Monoclinic Sc3BiSbTe from first principles

Sc3BiSbTe was built from Sc3Sb2Te (Immm) by replacing 50% of the Sb by Bi in an ordered pattern.

Method
The geometry is from r2SCAN (500 eV cutoff) under symmetry constraints. Values from the hybrid HSE06, PBEsol and the machine-learned potential PET-OMat-S follow a separate relaxation.

Computing times, on virtual CPUs of a shared Intel Xeon server
Method | k-points | One run
r2SCAN | 5×5×5 | 3.5 min on 2 CPUs
PBEsol | 5×5×5 | 2 min on 2 CPUs
r2SCAN+SOC | 5×5×5 | 8.4 min on 4 CPUs
HSE06 | 5×5×5 | 2 min on 16 CPUs
PET-OMat-S | n/a | under 1 s on 1 CPU
One run is the wall time to compute the 12-atom cell from scratch, at fixed geometry with those k-points, plus any analysis of its bands, orbitals and charges, which differs between methods.

HSE06 tends to make a metal's bands too wide and its moments too large, so a GGA is often nearer to measurement. The density of states is a broadened average over interpolated bands, and can be 20% or more from the value at the Fermi level itself.

Structure
The crystal is monoclinic (C2/c). Its primitive cell in extended XYZ format, in Å:
12
Lattice="4.195 5.9253 0 4.1899 -5.9217 0 -2.0975 -2.9627 -6.2875" pbc="T T T"
Sc 0 0 0
Sc 4.192 0.002 0
Sc 2.047 -3 -2.155
Sc 2.145 3.002 -2.155
Sc 4.142 -5.961 -4.132
Sc 4.24 0.041 -4.132
Bi 4.191 -2.96 -4.19
Bi 2.096 0.001 -2.098
Sb -0.001 -2.962 -4.224
Sb 6.289 0.003 -2.064
Te 4.191 -2.96 -0.027
Te 2.096 0.001 -6.26

Properties
Property | Method and value
Formation energy (eV/atom) | r2SCAN gives −1.126, HSE06 gives −1.118, PBEsol gives −0.991, PET-OMat-S gives −0.916
Volume per atom (Å³) | r2SCAN gives 26.02, HSE06 gives 25.72, PBEsol gives 25.01, PET-OMat-S gives 26.20
Bulk modulus (GPa) | PET-OMat-S gives 59
Density of states within 0.4 eV of E_F (states/eV per atom) | r2SCAN gives 0.47, HSE06 gives 0.36, PBEsol gives 0.45

It has no band gap in r2SCAN, and the states at the Fermi level are mainly Sc d. It has none in HSE06 either.

Stability
At 0 K, r2SCAN finds no imaginary vibration at the zone centre.